Crystal record: MgCdPb2Sb4 (I-4)

MgCdPb2Sb4 was built from CdSiP2 (I-42d) by replacing 50% of the Cd by Mg in an ordered pattern, then replacing Si by Pb, then replacing P by Sb.

The geometry is from r2SCAN (our DFT code, 500 eV cutoff) under symmetry constraints. Single-point runs followed with LDA (VASP). Values from PBEsol (our DFT code) and the machine-learned potential SevenNet-l3i5 follow a separate relaxation.

Computing times, on virtual CPUs of a shared AMD EPYC server
Method | k-points | One run
r2SCAN (our DFT code) | 9×9×9 | 3.1 min on 2 CPUs
PBEsol (our DFT code) | 9×9×9 | 3.6 min on 1 CPU
LDA (VASP) | 9×9×9 | not given
TPSS (VASP) | 9×9×9 | not given
TASK (VASP) | 9×9×9 | not given
HSEsol+SOC (our DFT code) | 5×5×5 | 3.2 min on 16 CPUs
HSE06 (our DFT code) | 9×9×9 | 1.9 min on 16 CPUs
SevenNet-l3i5 | n/a | under 1 s on 1 CPU
One run is the wall time to compute the 8-atom cell from scratch, at fixed geometry with those k-points, plus any analysis of its bands, orbitals and charges, which differs between methods.

The density of states is a broadened average over interpolated bands, and can be 20% or more from the value at the Fermi level itself.

Formation energy (eV/atom): r2SCAN gives −0.068, PBEsol gives 0.071, SevenNet-l3i5 gives −0.034
Volume per atom (Å³): r2SCAN gives 36.54, PBEsol gives 35.85, SevenNet-l3i5 gives 38.55
Bulk modulus (GPa): SevenNet-l3i5 gives 30
Density of states at E_F (states/eV per atom): r2SCAN gives 0.04, PBEsol gives 0.09, LDA gives 0.10
Highest phonon at Γ (cm⁻¹): r2SCAN gives 255, PBEsol gives 253, SevenNet-l3i5 gives 223

It has no band gap in r2SCAN, and the states at the Fermi level are mainly Sb p.

At 0 K, r2SCAN finds no imaginary vibration at the zone centre.

Tetragonal, I-4 (No. 82), with a = 6.633 Å, c = 13.288 Å
Pb 2d (1/2, 0, 1/4), 2b (0, 0, 1/2)
Sb 8g (0.250, 0.262, 0.3749)
Mg 2c (0, 1/2, 1/4)
Cd 2a (0, 0, 0)